Relaxed structures from a DFT study of Si (Fd-3m) with B on 3.12% of the Si sites (1.5×10²¹ cm⁻³); periodic array of neutral dopants, at the undoped r2SCAN lattice

They can include metastable forms, forms that only their symmetry keeps from distorting, and reference structures, such as a clean host or a free molecule. Many lattices were held, and may come from another functional.

A doped cell (BSi31), relaxed in r2SCAN on the undoped crystal's lattice:
{"group": "I-43m", "cell": {"a": 10.889}, "sites": [["B", "2a", 0, 0, 0], ["Si", "6b", 0, 0, 0.5], ["Si", "8c", 0.1111, 0.1111, 0.8889], ["Si", "24g", 0.0013, 0.2459, 0.7541], ["Si", "24g", 0.1255, 0.3732, 0.6268]]}
